Relaxed structures: Sc2Co3Ga

In Sc2Co3Ga, every Sc atom was replaced by Ti, La or Hf. Each began in the structure of Sc2Co3Ga, and the atoms and the lattice relaxed within its symmetry.

Ti2Co3Ga (R-3m), relaxed in PBEsol (GPAW):
{"group": "R-3m", "cell": {"a": 4.794, "c": 11.319}, "sites": [["Co", "9d", 0, 0.5, 0.5], ["Ga", "3a", 0, 0, 0], ["Ti", "6c", 0, 0, 0.3762]]}

La2Co3Ga (R-3m), relaxed in PBEsol (GPAW):
{"group": "R-3m", "cell": {"a": 5.448, "c": 11.526}, "sites": [["Co", "9d", 0, 0.5, 0.5], ["Ga", "3a", 0, 0, 0], ["La", "6c", 0, 0, 0.3651]]}

Hf2Co3Ga (R-3m), relaxed in PBEsol (GPAW):
{"group": "R-3m", "cell": {"a": 4.973, "c": 11.561}, "sites": [["Co", "9d", 0, 0.5, 0.5], ["Ga", "3a", 0, 0, 0], ["Hf", "6c", 0, 0, 0.3752]]}

Ti2Co3Ga (R-3m), held on the lattice of Sc2Co3Ga, relaxed in r2SCAN (VASP):
{"group": "R-3m", "cell": {"a": 5.014, "c": 11.476}, "sites": [["Co", "9d", 0, 0.5, 0.5], ["Ga", "3a", 0, 0, 0], ["Ti", "6c", 0, 0, 0.3726]]}

Ti2Co3Ga (R-3m), held on the lattice of Sc2Co3Ga, relaxed in PBEsol (GPAW):
{"group": "R-3m", "cell": {"a": 4.976, "c": 11.52}, "sites": [["Co", "9d", 0, 0.5, 0.5], ["Ga", "3a", 0, 0, 0], ["Ti", "6c", 0, 0, 0.3742]]}
